Relaxed structures: LiTaO3

Biaxial strain was applied to LiTaO3 in the (0001) plane. Positive strain is tensile. The atoms and the rest of the lattice relaxed, so that the only stress is the imposed one.

LiTaO3 (R3c), -1.2% biaxial strain in the (0001) plane, relaxed in PBEsol:
{"group": "R3c", "cell": {"a": 5.078, "c": 13.875}, "sites": [["Li", "6a", 0, 0, 0.284], ["O", "18b", 0.044, 0.3447, 0.0684], ["Ta", "6a", 0, 0, 0.499]]}

LiTaO3 (R3c), +1.2% biaxial strain in the (0001) plane, relaxed in PBEsol:
{"group": "R3c", "cell": {"a": 5.201, "c": 13.674}, "sites": [["Li", "6a", 0, 0, 0.2189], ["O", "18b", 0.0098, 0.386, 0.2641], ["Ta", "6a", 0, 0, 0.0006]]}

LiTaO3 (R3c), +2.4% biaxial strain in the (0001) plane, relaxed in PBEsol:
{"group": "R3c", "cell": {"a": 5.263, "c": 13.585}, "sites": [["Li", "6a", 0, 0, 0.2802], ["O", "18b", 0.0577, 0.3426, 0.0694], ["Ta", "6a", 0, 0, 0.4996]]}

LiTaO3 (R3c), +2.4% biaxial strain in the (0001) plane, other dimensions held, relaxed in PBEsol:
{"group": "R3c", "cell": {"a": 5.263, "c": 13.772}, "sites": [["Li", "6a", 0, 0, 0.2818], ["O", "18b", 0.0599, 0.3423, 0.069], ["Ta", "6a", 0, 0, 0.4995]]}
